Relaxed structures: SnSi5C6

The amount of P in SnSi5C6 was varied, by putting it in place of one C atom (site 6 of 6) in cells of 36 and 12 atoms. In each cell the atoms and the lattice relaxed.

P substituting for C (site 6 of 6) in SnSi5C6 (P3m1), 5.56% P, spin-polarized, relaxed in PBE (Quantum ESPRESSO):
{"group": "P31m", "cell": {"a": 5.561, "c": 15.838}, "sites": [["C", "1a", 0, 0, 0.7045], ["C", "2b", "1/3", "2/3", 0.0239], ["C", "2b", "1/3", "2/3", 0.7022], ["C", "3c", 0, 0.3314, 0.3859], ["C", "3c", 0, 0.3389, 0.8614], ["C", "3c", 0, 0.6545, 0.2304], ["C", "3c", 0, 0.6669, 0.5449], ["P", "1a", 0, 0, 0.03], ["Si", "1a", 0, 0, 0.8244], ["Si", "2b", "1/3", "2/3", 0.8206], ["Si", "3c", 0, 0.3327, 0.5066], ["Si", "3c", 0, 0.3736, 0.98], ["Si", "3c", 0, 0.6617, 0.3482], ["Si", "3c", 0, 0.6672, 0.6647], ["Sn", "1a", 0, 0, 0.1865], ["Sn", "2b", "1/3", "2/3", 0.1668]]}

P substituting for C (site 6 of 6) in SnSi5C6 (P3m1), 16.7% P, relaxed in PBE (Quantum ESPRESSO):
12
Lattice="3.188 0 0 -1.594 2.7609 0 0 0 18.9231" pbc="T T T"
Sn 0 1.841 4.225
C 1.594 0.92 5.483
Si 1.594 0.92 7.33
C 0 0 7.964
Si 0 0 9.858
C 1.594 0.92 10.492
Si 1.594 0.92 12.378
C 0 1.841 13.006
Si 0 1.841 14.893
C 0 0 15.509
Si 0 0 17.403
P 0 1.841 18.579
